Relaxed structures: Mg3CdZn2O6

In Mg3CdZn2O6, every Mg atom was replaced by Cu or Sn. Each began in the structure of Mg3CdZn2O6, and the atoms and the lattice relaxed within its symmetry.

Mg3CdZn2O6 (P3m1), relaxed in PBEsol (our DFT code):
{"group": "P3m1", "cell": {"a": 3.303, "c": 15.875}, "sites": [["Cd", "1b", "1/3", "2/3", 0.3374], ["Mg", "1b", "1/3", "2/3", 0.6709], ["Mg", "1b", "1/3", "2/3", 0.9924], ["Mg", "1c", "2/3", "1/3", 0.8315], ["O", "1b", "1/3", "2/3", 0.1174], ["O", "1b", "1/3", "2/3", 0.4772], ["O", "1b", "1/3", "2/3", 0.7954], ["O", "1c", "2/3", "1/3", 0.2776], ["O", "1c", "2/3", "1/3", 0.6373], ["O", "1c", "2/3", "1/3", 0.9559], ["Zn", "1c", "2/3", "1/3", 0.1544], ["Zn", "1c", "2/3", "1/3", 0.5131]]}

Mg3CdZn2O6 (P3m1), relaxed in r2SCAN (VASP):
{"group": "P3m1", "cell": {"a": 3.302, "c": 15.923}, "sites": [["Cd", "1b", "1/3", "2/3", 0.3375], ["Mg", "1b", "1/3", "2/3", 0.6725], ["Mg", "1b", "1/3", "2/3", 0.9915], ["Mg", "1c", "2/3", "1/3", 0.8318], ["O", "1b", "1/3", "2/3", 0.1154], ["O", "1b", "1/3", "2/3", 0.478], ["O", "1b", "1/3", "2/3", 0.796], ["O", "1c", "2/3", "1/3", 0.2763], ["O", "1c", "2/3", "1/3", 0.6388], ["O", "1c", "2/3", "1/3", 0.9553], ["Zn", "1c", "2/3", "1/3", 0.1531], ["Zn", "1c", "2/3", "1/3", 0.5144]]}

Sn3CdZn2O6 (P3m1), unstable to distortion according to a learned potential, relaxed in r2SCAN (VASP):
{"group": "P3m1", "cell": {"a": 3.329, "c": 20.581}, "sites": [["Cd", "1b", "1/3", "2/3", 0.3352], ["O", "1b", "1/3", "2/3", 0.1634], ["O", "1b", "1/3", "2/3", 0.4442], ["O", "1b", "1/3", "2/3", 0.7843], ["O", "1c", "2/3", "1/3", 0.0023], ["O", "1c", "2/3", "1/3", 0.2874], ["O", "1c", "2/3", "1/3", 0.5679], ["Sn", "1b", "1/3", "2/3", 0.0506], ["Sn", "1b", "1/3", "2/3", 0.6267], ["Sn", "1c", "2/3", "1/3", 0.8348], ["Zn", "1c", "2/3", "1/3", 0.1934], ["Zn", "1c", "2/3", "1/3", 0.4703]]}
